Relaxed structures from a DFT study of Ge on In's site in InP (F-43m)

They can include metastable forms, forms that only their symmetry keeps from distorting, and reference structures, such as a clean host or a free molecule. Many lattices were held, and may come from another functional.

A supercell with the defect (1 Ge, 31 In and 32 P atoms, charge +1), relaxed in r2SCAN:
64
Lattice="0 11.8937 0 -11.8937 0 0 0 0 11.8937" pbc="T T T"
In -5.948 -0.001 0.001
Ge -0.001 -0.001 0.002
In -2.953 2.951 0.03
In -5.948 5.946 0.002
In -0.001 5.946 0.001
In -8.943 8.941 0.03
P -10.512 1.382 1.379
P -1.38 10.515 1.379
P -4.467 1.488 1.485
P -7.454 4.44 1.477
P -1.486 4.469 1.485
P -10.406 7.428 1.485
P -4.438 7.456 1.477
P -7.425 10.409 1.485
In -2.953 0.029 2.953
In -5.955 2.975 2.978
In -0.03 2.951 2.953
In -8.919 5.94 2.977
In -2.977 5.953 2.978
In -11.866 8.941 2.953
In -5.941 8.917 2.977
In -8.942 11.864 2.953
P -7.454 1.478 4.438
P -10.415 4.44 4.438
P -1.476 7.456 4.438
P -4.438 10.417 4.437
P -1.485 1.488 4.467
P -4.459 4.461 4.459
P -7.432 7.434 4.459
P -10.406 10.408 4.466
In -0.001 -0.001 5.948
In -8.918 2.976 5.941
In -5.948 5.946 5.948
In -0.001 5.945 5.948
In -2.978 8.916 5.941
In -5.948 11.892 5.948
In -2.978 2.975 5.954
In -8.918 8.916 5.954
P -10.406 1.488 7.425
P -7.432 4.461 7.432
P -4.459 7.434 7.432
P -1.486 10.408 7.425
P -4.438 1.479 7.454
P -1.477 4.44 7.454
P -10.415 7.456 7.454
P -7.454 10.417 7.454
In -8.943 0.029 8.942
In -11.865 2.951 8.943
In -5.941 2.976 8.918
In -2.978 5.939 8.918
In -8.918 5.953 8.918
In -5.955 8.916 8.918
In -0.03 8.941 8.942
In -2.953 11.864 8.943
P -7.425 1.488 10.406
P -4.438 4.44 10.415
P -10.406 4.469 10.406
P -1.485 7.427 10.406
P -7.454 7.456 10.415
P -4.466 10.408 10.406
P -1.379 1.381 10.512
P -10.513 10.515 10.512
In -8.942 2.951 11.866
In -2.953 8.941 11.865

A supercell with the defect (1 Ge, 107 In and 108 P atoms, charge +1), relaxed in r2SCAN:
216
Lattice="0 17.8406 0 -17.8406 0 0 0 0 17.8406" pbc="T T T"
In -11.879 0.001 -0.001
In -5.962 0 0.001
Ge 0 0.001 0
In -2.948 2.948 0.033
In -8.92 2.975 0
In -11.911 5.93 -0.001
In -5.929 5.929 0
In 0.001 5.962 -0.001
In -14.865 8.92 0
In -8.92 8.92 -0.001
In -2.975 8.92 0
In -11.912 11.911 0
In -5.93 11.911 0
In 0 11.878 0
In -14.893 14.892 0.033
In -8.921 14.865 0
P -16.463 1.378 1.376
P -1.377 16.464 1.377
P -10.404 1.488 1.488
P -4.47 1.485 1.486
P -13.414 4.427 1.48
P -7.432 4.46 1.485
P -1.485 4.47 1.485
P -16.352 7.436 1.488
P -10.416 7.425 1.48
P -4.46 7.432 1.485
P -13.381 10.409 1.485
P -7.425 10.416 1.481
P -1.488 10.404 1.488
P -16.356 13.371 1.485
P -10.409 13.381 1.485
P -4.427 13.413 1.481
P -13.37 16.356 1.485
P -7.436 16.352 1.488
In -2.949 0.031 2.949
In -0.033 2.948 2.948
In -17.81 14.892 2.949
In -14.893 17.808 2.948
In -8.921 0 2.975
In -11.899 2.969 2.969
In -5.954 2.98 2.98
In -14.871 5.941 2.969
In -8.923 5.947 2.971
In -2.98 5.953 2.98
In -11.894 8.918 2.971
In -5.948 8.923 2.971
In 0 8.92 2.975
In -14.861 11.887 2.98
In -8.918 11.893 2.971
In -2.97 11.898 2.97
In -11.888 14.861 2.98
In -5.942 14.871 2.97
P -13.414 1.48 4.426
P -16.361 4.426 4.426
P -1.481 13.413 4.427
P -4.427 16.36 4.427
P -7.433 1.485 4.46
P -1.486 1.485 4.47
P -10.412 4.455 4.455
P -4.462 4.462 4.462
P -13.385 7.429 4.455
P -7.435 7.434 4.457
P -1.485 7.432 4.46
P -16.356 10.408 4.459
P -10.407 10.406 4.457
P -4.456 10.411 4.456
P -13.379 13.379 4.462
P -7.429 13.384 4.456
P -16.356 16.355 4.47
P -10.409 16.356 4.459
In -11.912 0 5.929
In -5.93 0 5.93
In -14.872 2.969 5.941
In -8.923 2.971 5.947
In -11.895 5.945 5.945
In 0 5.929 5.929
In -14.87 8.917 5.947
In -8.921 8.92 5.947
In -2.971 8.923 5.948
In -5.946 11.895 5.946
In 0 11.911 5.93
In -8.918 14.869 5.947
In -2.97 14.871 5.943
In 0 0 5.962
In -2.98 2.98 5.954
In -5.95 5.95 5.951
In -11.891 11.89 5.95
In -14.861 14.861 5.953
P -16.353 1.488 7.436
P -10.416 1.48 7.424
P -4.46 1.485 7.433
P -13.385 4.456 7.428
P -7.434 4.457 7.434
P -1.485 4.46 7.432
P -16.36 7.425 7.424
P -10.408 7.432 7.432
P -4.457 7.434 7.435
P -13.384 10.406 7.434
P -7.433 10.408 7.433
P -1.481 10.416 7.425
P -16.356 13.381 7.433
P -10.407 13.383 7.434
P -4.456 13.384 7.43
P -13.381 16.356 7.432
P -7.425 16.36 7.425
P -1.488 16.352 7.437
In -14.865 0 8.92
In -8.92 0.001 8.92
In -2.975 0 8.921
In -11.893 2.972 8.917
In -5.947 2.971 8.923
In 0 2.975 8.92
In -14.869 5.948 8.917
In -8.92 5.947 8.92
In -2.971 5.947 8.923
In -11.894 8.921 8.92
In -5.947 8.92 8.921
In 0.001 8.92 8.92
In -14.87 11.893 8.923
In -8.921 11.894 8.92
In -2.971 11.893 8.918
In -11.894 14.87 8.923
In -5.948 14.869 8.918
In 0 14.865 8.921
P -13.381 1.485 10.407
P -7.424 1.48 10.416
P -1.488 1.488 10.404
P -16.355 4.46 10.407
P -10.406 4.457 10.406
P -4.455 4.455 10.412
P -13.383 7.435 10.406
P -7.432 7.432 10.408
P -1.48 7.424 10.416
P -16.36 10.417 10.416
P -10.408 10.408 10.408
P -4.457 10.406 10.407
P -13.385 13.385 10.412
P -7.435 13.383 10.407
P -1.485 13.381 10.409
P -16.352 16.353 10.404
P -10.416 16.36 10.416
P -4.46 16.356 10.408
In -11.911 0.001 11.911
In -5.929 0 11.912
In 0.001 0.001 11.878
In -14.86 2.981 11.886
In -8.917 2.972 11.893
In -2.969 2.969 11.899
In -5.945 5.945 11.895
In 0.001 5.93 11.911
In -11.89 5.951 11.889
In -14.869 8.924 11.893
In -8.92 8.921 11.894
In -2.971 8.917 11.894
In -11.895 11.896 11.895
In -5.95 11.89 11.891
In 0 11.911 11.912
In -14.872 14.872 11.899
In -8.923 14.87 11.894
In -2.98 14.86 11.887
P -16.355 1.486 13.37
P -10.407 1.485 13.381
P -4.426 1.48 13.415
P -1.48 4.427 13.414
P -13.378 4.463 13.378
P -7.428 4.456 13.385
P -16.355 7.433 13.381
P -10.406 7.435 13.383
P -4.455 7.429 13.385
P -13.385 10.413 13.385
P -7.434 10.406 13.384
P -1.485 10.408 13.381
P -16.361 13.415 13.415
P -10.412 13.385 13.385
P -4.462 13.379 13.379
P -13.414 16.361 13.414
P -7.432 16.356 13.381
P -1.485 16.356 13.37
In -14.891 0.033 14.891
In -8.92 0 14.865
In -17.808 2.949 14.891
In -11.886 2.981 14.86
In -5.941 2.969 14.872
In -8.917 5.948 14.869
In -2.969 5.941 14.872
In -14.86 5.954 14.86
In -11.893 8.924 14.869
In -5.947 8.917 14.87
In 0 8.92 14.865
In -14.872 11.899 14.872
In -8.923 11.893 14.87
In -2.98 11.887 14.861
In -11.899 14.871 14.872
In -5.954 14.861 14.861
In -0.033 14.893 14.893
In -2.948 17.807 14.893
P -13.37 1.486 16.354
P -7.436 1.488 16.353
P -4.426 4.426 16.361
P -16.354 4.471 16.354
P -10.407 4.46 16.355
P -13.38 7.433 16.355
P -7.424 7.425 16.36
P -1.488 7.436 16.352
P -16.353 10.404 16.353
P -10.416 10.417 16.36
P -4.46 10.408 16.356
P -13.415 13.415 16.361
P -7.433 13.381 16.356
P -1.486 13.371 16.356
P -10.404 16.353 16.352
P -4.47 16.355 16.356
P -1.376 1.378 16.463
P -16.463 16.465 16.463
In -14.891 2.949 17.808
In -2.949 14.892 17.81

A supercell with the defect (1 Ge, 31 In and 32 P atoms, charge +1), relaxed in HSE06 with r2SCAN's correction to the forces for the k-mesh:
64
Lattice="0 11.8446 0 -11.8446 0 0 0 0 11.8446" pbc="T T T"
In -5.923 -0.001 0.001
Ge 0 0 0
In -2.943 2.941 0.031
In -5.923 5.922 0.002
In -0.001 5.921 0.001
In -8.904 8.902 0.03
P -10.465 1.38 1.378
P -1.378 10.468 1.378
P -4.449 1.482 1.479
P -7.423 4.422 1.471
P -1.48 4.45 1.48
P -10.363 7.396 1.479
P -4.42 7.425 1.471
P -7.395 10.365 1.479
In -2.943 0.03 2.943
In -0.031 2.941 2.943
In -11.815 8.903 2.942
In -8.903 11.814 2.943
In -5.93 2.963 2.965
In -8.882 5.915 2.965
In -2.965 5.929 2.965
In -5.917 8.88 2.965
P -7.422 1.473 4.421
P -1.48 1.482 4.449
P -10.372 4.422 4.421
P -4.441 4.443 4.441
P -7.402 7.404 4.441
P -1.471 7.425 4.42
P -10.363 10.365 4.448
P -4.42 10.374 4.42
In -0.001 -0.001 5.923
In -8.881 2.964 5.916
In -2.965 2.963 5.93
In -5.923 5.921 5.923
In -0.002 5.921 5.923
In -8.881 8.88 5.93
In -2.965 8.879 5.915
In -5.923 11.843 5.923
P -10.363 1.482 7.394
P -4.421 1.473 7.422
P -7.402 4.443 7.402
P -1.471 4.422 7.423
P -10.372 7.424 7.422
P -4.441 7.404 7.402
P -7.423 10.373 7.423
P -1.48 10.365 7.394
In -8.904 0.03 8.903
In -11.815 2.941 8.904
In -5.916 2.963 8.881
In -8.881 5.928 8.881
In -2.965 5.914 8.881
In -5.93 8.879 8.881
In -0.031 8.901 8.903
In -2.943 11.814 8.903
P -7.394 1.481 10.363
P -4.421 4.422 10.372
P -10.363 4.45 10.363
P -7.422 7.424 10.372
P -1.48 7.396 10.363
P -4.449 10.365 10.363
P -1.378 1.38 10.465
P -10.466 10.467 10.464
In -8.904 2.941 11.816
In -2.942 8.903 11.815

A supercell with the defect (1 Ge, 31 In and 32 P atoms, charge +1), relaxed in PBEsol with r2SCAN's correction to the forces for the k-mesh:
64
Lattice="0 11.8636 0 -11.8636 0 0 0 0 11.8636" pbc="T T T"
In -5.932 0 0.001
Ge 0 -0.001 0.001
In -2.946 2.943 0.03
In -5.932 5.931 0
In 0 5.931 0
In -8.92 8.918 0.029
P -10.479 1.384 1.382
P -1.382 10.483 1.381
P -4.457 1.485 1.483
P -7.434 4.43 1.473
P -1.482 4.458 1.481
P -10.38 7.408 1.482
P -4.428 7.436 1.474
P -7.406 10.382 1.481
In -2.947 0.028 2.947
In -0.03 2.943 2.946
In -11.837 8.917 2.946
In -8.92 11.834 2.946
In -5.94 2.969 2.971
In -8.896 5.924 2.97
In -2.97 5.937 2.97
In -5.927 8.893 2.97
P -7.435 1.475 4.427
P -10.389 4.429 4.426
P -4.449 4.45 4.449
P -7.414 7.415 4.448
P -1.474 7.436 4.427
P -4.428 10.39 4.427
P -1.483 1.484 4.457
P -10.38 10.381 4.456
In -5.932 0 5.932
In 0 0 5.932
In -8.894 2.969 5.926
In -2.971 2.969 5.94
In -5.932 5.933 5.933
In 0 5.931 5.932
In -8.896 8.893 5.94
In -2.97 8.893 5.926
P -10.379 1.485 7.405
P -4.427 1.474 7.435
P -1.473 4.43 7.434
P -7.412 4.451 7.413
P -10.389 7.436 7.434
P -4.448 7.416 7.414
P -7.434 10.391 7.434
P -1.481 10.382 7.405
In -8.919 0.027 8.919
In -11.836 2.945 8.919
In -5.926 2.968 8.895
In -8.895 5.937 8.895
In -2.97 5.923 8.896
In -5.94 8.894 8.896
In -0.03 8.916 8.919
In -2.946 11.833 8.92
P -7.406 1.484 10.379
P -4.427 4.428 10.389
P -10.379 4.458 10.379
P -7.435 7.437 10.388
P -1.483 7.407 10.38
P -4.457 10.382 10.38
P -1.381 1.384 10.479
P -10.48 10.482 10.479
In -8.919 2.945 11.837
In -2.947 8.918 11.837
